Cubic K2TlCrF6 from first principles

The starting structure is Materials Project mp-1111376.

VASP relaxed the atoms and the lattice in PBE+U, with PBE PAW potentials (F, K_sv, Cr_pv, Tl_d), a 520 eV cutoff, Gaussian smearing of 0.05 eV, U = 3.7 eV on Cr d and 4×4×4 k-points along the computed cell's own vectors. r2SCAN was run once at that geometry, with no U, from the same starting spins. Its potential for Cr has the 3p shell in the core. The spins are collinear and spin–orbit coupling is left out, so no moment has an orbital part. An atom's moment is the part within a sphere round it, so the atoms' moments needn't add up to the cell's. In a test, such moments on V to Ni lay typically 0.2 to 0.4 μB from measured ordered moments. In a test, a search of spin orders like the one below ended with antiparallel spins for three in four known antiferromagnets, and with parallel ones for seven in eight ferromagnets.

Computing times, on virtual CPUs of a shared Intel Xeon server
Method | k-points | Work | Runs | Total CPU time
PBE+U (VASP) | 4×4×4 | 1 cell of 10 atoms, relaxed | 6 | 1.9 h
r2SCAN (VASP) | 4×4×4 | 1 cell of 10 atoms, fixed geometry | 1 | 9.6 min
A total includes any relaxation, mostly from another method's geometry, and further runs for band edges, spin states, other properties or references, whose cells and meshes can differ.

A machine-learned potential finds that the relaxed structure, once disturbed, distorts and gains about 46 meV per atom or more. The PBE+U formation energy is against the pure elements, each relaxed by the same method but with no U on Cr. It includes the fitted corrections of Wang et al. (2021) that the Materials Project uses: −0.462 eV for each F and −1.999 eV for each Cr. In a test on known compounds, such values lay typically 0.05 eV per atom from measured enthalpies, and over 0.18 in one case of ten. It doesn't show whether the crystal is stable against other compounds.

The crystal is cubic (Fm-3m). Its 10-atom cell in extended XYZ format, in Å:
10
Lattice="0 4.5623 4.5623 4.5623 0 4.5623 4.5623 4.5623 0" pbc="T T T"
F 1.95 4.562 4.562
F 4.562 4.562 1.95
F 7.175 4.562 4.562
F 4.562 1.95 4.562
F 4.562 7.175 4.562
F 4.562 4.562 7.175
K 6.843 6.843 6.843
K 2.281 2.281 2.281
Cr 0 0 0
Tl 4.562 4.562 4.562

Spin moments in μB, in the same order of atoms:
PBE+U: 0.00 0.00 0.00 0.00 0.00 0.00 0.00 0.00 2.92 −0.01
r2SCAN: 0.01 0.01 0.01 0.01 0.01 0.01 0.00 0.00 2.88 −0.01

Property | Method and value
Net spin moment of the 10-atom cell | PBE+U gives 3.00 μB, r2SCAN gives 3.00 μB
Formation energy | PBE+U gives −2.862 eV/atom
Volume | PBE+U gives 18.99 Å³ per atom

In PBE+U the state given has parallel spins, and a gap at the computed k-points. Its spins started with sizes of 4 μB on Cr. The crystal was first relaxed from a start with parallel spins, and two other patterns of signs were then tried at that geometry. The first state is the one given. The nearest other had antiparallel spins that cancel, and lay within 1 meV per atom of Cr of it, above or below. So small a difference leaves the true order open. The relaxation kept the symmetry of the atoms and their starting spins. Any distortions of under 0.02 Å were then averaged out.